YZn2Ga (Cmcm)

YZn2Ga was built from YZn2Al (Cmcm) by replacing Al by Ga.

Method
Structure relaxed by r2SCAN in the program VASP. Relaxed separately: PBEsol (VASP) and the machine-learned potential PET-OMAD-S.

Computing times, on virtual CPUs of a shared Intel Xeon server
Method | k-points | One run
r2SCAN (VASP) | 9×9×5 | not given
r2SCAN (GPAW) | 9×9×5 | 3.2 min on 8 CPUs
PBEsol (VASP) | 9×9×5 | not given
PET-OMAD-S | n/a | under 1 s on 1 CPU
One run is the wall time to compute the 8-atom cell from scratch, at fixed geometry with those k-points, plus any analysis of its bands, orbitals and charges, which differs between methods.

The density of states is a broadened average over interpolated bands, and can be 20% or more from the value at the Fermi level itself.

Structure
The crystal is orthorhombic, Cmcm (No. 63), with a = 4.348 Å, b = 10.186 Å, c = 6.560 Å. Its sites are Ga 4c (0, 0.2011, 1/4); Zn 8f (0, 0.6186, 0.058); Y 4c (0, 0.0937, 3/4).

Stability
At 0 K, PET-OMAD-S finds no imaginary vibration in a supercell of 64 atoms.

Properties
Method | Formation energy (eV/atom) | Volume per atom (Å³) | Bulk modulus (GPa) | Density of states at E_F (states/eV per atom)
r2SCAN | −0.522 | 18.16 | n/a | 0.27
PBEsol | −0.491 | 17.71 | n/a | 0.30
PET-OMAD-S | −0.503 | 17.67 | 79 | n/a

It has no band gap in r2SCAN, and the states at the Fermi level are mainly Y d and Zn p.